Crystal record: Pb4SnS4Se (Cm)

The starting structure is that of PbS (Fm-3m), with 1/5 of the S replaced by Se and 1/5 of the Pb replaced by Sn in one ordered arrangement.

How was it computed?
Our DFT code relaxed the cell in HSE06, with our DFT code's soft PAW datasets, plane waves to 420 eV, Gaussian smearing of 0.02 eV. That geometry also served for r2SCAN+SOC (our DFT code). A copy was also relaxed with r2SCAN (our DFT code).

Computing times, on virtual CPUs of a shared AMD EPYC server
Method | k-points | One run
HSE06 (our DFT code) | 6×6×6 | 97 s on 8 CPUs
r2SCAN (our DFT code) | 6×6×6 | 2.8 min on 1 CPU
OFR2 (VASP) | 6×6×6 | not given
r2SCAN+SOC (our DFT code) | 6×6×6 | 2.7 min on 4 CPUs
HSE03 (our DFT code) | 4×4×4 | 98 s on 2 CPUs
One run is the wall time to compute the 10-atom cell from scratch, at fixed geometry with those k-points, plus any analysis of its bands, orbitals and charges, which differs between methods.

The formation energy's elemental references include the S8 molecule.

Where are the atoms?
The crystal is monoclinic, Cm (No. 8), with a = 14.041 Å, b = 4.223 Å, c = 10.430 Å, β = 119.7°. Its sites are S 2a (0.5991, 0, 0.8979), 2a (0.0063, 0, 0.4885), 2a (0.2019, 0, 0.2984), 2a (0.3988, 0, 0.0947); Se 2a (0.7981, 0, 0.6899); Sn 2a (0.5966, 0, 0.4022); Pb 2a (0.0008, 0, 0.0115), 2a (0.1980, 0, 0.8121), 2a (0.4023, 0, 0.5987), 2a (0.7980, 0, 0.2061). Sn has 5 S at 2.83 to 3.07 and 1 Se at 2.93 Å.

What is known of its stability?
The polar vibrations of monochalcogenides of Ge, Sn or Pb are sensitive to the pseudopotential, the basis and, with a narrow gap or none, the k-mesh. Under one functional, two programs can differ on them by tens of cm⁻¹, and even on whether the cell is stable, so a difference between methods needn't come from the functional. At 0 K, PBEsol in our DFT code finds no imaginary vibration at the zone centre, though the machine-learned potential PET-OMat-S finds a vibration that is very soft or unstable.

What does the calculation predict?
Band gap (eV): HSE06 gives 0.65, r2SCAN gives 0.47, r2SCAN+SOC gives 0.18
Formation energy (eV/atom): HSE06 gives −0.529, r2SCAN gives −0.629
Volume per atom (Å³): HSE06 gives 26.85, r2SCAN gives 26.88

In HSE06 the gap is direct.